Crystal record: Pb10S4Te3Se3 (Amm2)

Pb10S4Te3Se3 was derived from Pb5S2Se3 (I4/mmm; itself made from PbSe by substitution) by replacing 50% of the Se by Te in an ordered pattern.

PBEsol: plane-wave DFT (VASP), gave the structure
HSE06: hybrid DFT (VASP), at the PBEsol geometry
PET-MAD-S 1.6: machine-learned potential, relaxed for itself

Computing times, on virtual CPUs of a shared server
Method | k-points | One run
PBEsol (VASP) | 4×3×3 | 5 min on 4 CPUs
r2SCAN (VASP) | 4×3×3 | 8.4 min on 2 CPUs
HSE06 (VASP) | 2×2×2 | 13 min on 4 CPUs
PET-MAD-S 1.6 | n/a | under 1 s on 1 CPU
One run is the wall time to compute the 20-atom cell from scratch, at fixed geometry with those k-points, plus any analysis of its bands, orbitals and charges, which differs between methods.

A machine-learned potential finds that this structure, once disturbed, distorts and gains at least 5 meV per atom. Spin-orbit coupling is left out of the properties listed below, though the crystal holds Pb and Te. The formation energy's elemental references include the S8 molecule.

Property | PBEsol | HSE06 | PET-MAD-S 1.6
Band gap (eV) | 0.03 | 0.60 | n/a
Formation energy (eV/atom) | −0.467 | n/a | −0.605
Volume per atom (Å³) | 28.94 | n/a | 30.26

The PBEsol gap is so narrow that the bands may be crossed or inverted.

At 0 K, PET-MAD-S 1.6 finds it unstable, with imaginary vibration at the zone centre (down to 79i cm⁻¹).

data_Pb10S4Te3Se3
_symmetry_space_group_name_H-M 'Amm2'
_symmetry_Int_Tables_number 38
_cell_length_a 6.195
_cell_length_b 6.095
_cell_length_c 30.661
_cell_angle_alpha 90
_cell_angle_beta 90
_cell_angle_gamma 90
loop_
_atom_site_label
_atom_site_fract_x
_atom_site_fract_y
_atom_site_fract_z
S1 0.5 0 0.2024
S2 0 0 0.7003
S3 0 0 0.2988
S4 0.5 0 0.7981
Se1 0 0 0.104
Te1 0.5 0 0.5999
Se2 0 0 0.5004
Te2 0.5 0 0.9993
Se3 0.5 0 0.396
Te3 0 0 0.9001
Pb1 0.5 0 0.2976
Pb2 0 0 0.795
Pb3 0 0 0.2034
Pb4 0.5 0 0.7042
Pb5 0.5 0 0.1068
Pb6 0 0 0.6019
Pb7 0 0 0.0057
Pb8 0.5 0 0.4946
Pb9 0 0 0.398
Pb10 0.5 0 0.8935